Crystal record: PbAl2HfO6 (I-42m)

This crystal was built from SrAl2HfO6 (I-42m; itself made from LaAlO3 by substitution) by replacing Sr by Pb.

The geometry is from PBEsol (VASP, 520 eV cutoff) under symmetry constraints. Single-point runs followed with the hybrid HSE06@PBE (GPAW) and r2SCAN (VASP). Values from the machine-learned potential MACE-MPA-0 follow a separate relaxation.

Computing times, on virtual CPUs of a shared server
Method | k-points | One run
PBEsol (VASP) | 7×7×7 | not given
r2SCAN (VASP) | 7×7×7 | not given
HSE06@PBE (GPAW) | 4×4×4 | 4.6 min on 4 CPUs
MACE-MPA-0 | n/a | under 1 s on 1 CPU
One run is the wall time to compute the 10-atom cell from scratch, at fixed geometry with those k-points, plus any analysis of its bands, orbitals and charges, which differs between methods.

A machine-learned potential finds that this structure, once disturbed, distorts and gains at least 57 meV per atom. Spin-orbit coupling is left out of the properties listed below, though the crystal holds Pb.

Property | Method and value
Band gap (eV) | PBEsol gives 2.39, HSE06@PBE gives 3.71, r2SCAN gives 2.76
Formation energy (eV/atom) | PBEsol gives −2.686, MACE-MPA-0 gives −2.712
Volume per atom (Å³) | PBEsol gives 10.26, MACE-MPA-0 gives 10.71
Harmonic-mean electron mass (m_e) | PBEsol gives 1.003
Harmonic-mean hole mass (m_e) | PBEsol gives 0.74

In PBEsol the gap is indirect; the valence edge is mainly O p and Pb s; the conduction edge is mainly Hf d.

At 0 K, MACE-MPA-0 finds it unstable, with imaginary vibration at the zone centre (down to 212i cm⁻¹).

The crystal is tetragonal, I-42m (No. 121), with a = 5.211 Å, c = 7.556 Å. Its sites are O 8i (0.319, 0.319, 0.286), 4c (0, 1/2, 0); Al 4d (0, 1/2, 1/4); Pb 2b (0, 0, 1/2); Hf 2a (0, 0, 0). Hf has 4 O at 2.10 Å.